Relaxed structures: CaFe2PAs

Films of CaFe2PAs with (100) faces were cut to different thicknesses. Each has the bulk's composition, and bare surfaces. The in-plane lattice was held at the bulk's, and all atoms relaxed.

CaFe2PAs (I4mm), relaxed in PBE (VASP):
{"group": "I4mm", "cell": {"a": 3.898, "c": 10.23}, "sites": [["As", "2a", 0, 0, 0.1341], ["Ca", "2a", 0, 0, 0.4973], ["Fe", "4b", 0, 0.5, 0.2568], ["P", "2a", 0, 0, 0.8549]]}

The (100) surface of CaFe2PAs (I4mm), 3.9 Å film, relaxed in PBE (VASP) (doubtful):
10
Lattice="10.2317 0 0 0 3.8975 0 0 0 14.9543" pbc="T T F"
As 7.46 1.949 5.661
P 2.763 1.949 6.051
Fe 7.722 0 6.754
Fe 2.511 0 6.976
Ca 0.007 1.949 7.239
Ca 5.123 0 7.715
Fe 7.627 1.949 7.978
Fe 2.606 1.949 8.201
P 7.879 0 8.904
As 2.344 0 9.293

The (100) surface of CaFe2PAs (I4mm), 5.9 Å film, relaxed in PBE (VASP) (doubtful):
15
Lattice="10.2317 0 0 0 3.8975 0 0 0 16.9086" pbc="T T F"
As 6.602 1.949 6.371
Ca 10.189 1.949 6.435
P 3.562 1.949 6.5
Fe 2.675 0 6.669
Fe 7.705 0 6.654
As 1.267 0 8.454
Ca 5.126 0 8.454
P 8.802 0 8.454
Fe 2.554 1.949 8.454
Fe 7.755 1.949 8.454
Fe 2.675 0 10.239
Fe 7.705 0 10.255
P 3.562 1.949 10.409
As 6.602 1.949 10.538
Ca 10.189 1.949 10.474

The (100) surface of CaFe2PAs (I4mm), 7.8 Å film, relaxed in PBE (VASP) (doubtful):
20
Lattice="10.2317 0 0 0 3.8975 0 0 0 18.8629" pbc="T T F"
As 6.883 1.949 6.26
Ca 0.054 1.949 6.406
P 3.163 1.949 6.377
Fe 2.494 0 6.74
Fe 7.92 0 6.683
Ca 5.106 0 8.022
Fe 2.484 1.949 8.505
Fe 7.847 1.949 8.454
P 8.854 0 8.588
As 1.238 0 8.658
As 6.354 1.949 10.205
P 3.738 1.949 10.275
Fe 2.731 0 10.409
Fe 7.599 0 10.358
Ca 10.222 1.949 10.841
Fe 7.609 1.949 12.123
Fe 2.804 1.949 12.18
Ca 5.17 0 12.457
P 8.279 0 12.486
As 1.767 0 12.603
